Monoclinic Mg2Hg4TeSe5 from first principles

Mg2Hg4TeSe5 was modelled from MgHg2Te3 (Imm2; itself made from HgTe by substitution) by replacing 83.3% of the Te by Se in an ordered pattern.

How was it computed?
Our DFT code relaxed the cell in HSE06, with our DFT code's soft PAW datasets, plane waves to 420 eV, Gaussian smearing of 0.02 eV, and energies, forces and stresses corrected to twice the k-points along each axis by r2SCAN's change. A copy was also relaxed with r2SCAN (our DFT code).

Computing times, on virtual CPUs of a shared AMD EPYC server
Method | k-points | One run
HSE06 (our DFT code) | 2×2×2 | 60 s on 1 CPU
r2SCAN (our DFT code) | 3×4×4 | 2.2 min on 1 CPU
One run is the wall time to compute the 12-atom cell from scratch, at fixed geometry with those k-points, plus any analysis of its bands, orbitals and charges, which differs between methods. Semilocal runs correct the energies, forces and stresses of HSE06 (our DFT code) for a coarse k-mesh, and a single run's time leaves them out.

Spin-orbit coupling is left out of the properties listed below, though the crystal holds Hg and Te. The HSE06 k-mesh is coarse, which can put its gap about 0.05 eV off.

What does the calculation predict?
Band gap (eV): HSE06 gives 0.89, r2SCAN gives 0.44
Formation energy (eV/atom): HSE06 gives −0.637, r2SCAN gives −0.604
Volume per atom (Å³): HSE06 gives 29.42, r2SCAN gives 29.45

In HSE06 the gap is direct in this ordered cell. Local-orbital LDA in the program GPAW disagrees on the band gap, giving 0.00 eV. PBEsol in our DFT code disagrees on the band gap, giving 0.02 eV.

What is known of its stability?
At 0 K, HSE06 finds no imaginary vibration at the zone centre. Its HSE06 energy of mixing from MgHg2Te3 and MgHg2Se3 in the Imm2 structure is +14 meV/atom.

Where are the atoms?
The crystal is monoclinic (Cm). Its primitive cell in extended XYZ format, in Å:
12
Lattice="4.3876 0 -6.1535 4.3883 0 6.154 -2.1941 -6.5377 -3.077" pbc="T T T"
Mg 8.637 0 -0.053
Mg 4.518 0 -0.075
Te 2.193 0 1.442
Se 6.574 0 1.487
Se -0.002 -2.119 -1.505
Se 4.393 -2.167 -1.496
Se 2.192 -4.418 1.572
Se 2.199 -4.371 -4.573
Hg 6.586 -2.24 -3.044
Hg 2.195 -2.164 -3.046
Hg 4.389 -4.374 0.031
Hg 4.392 -4.297 -6.121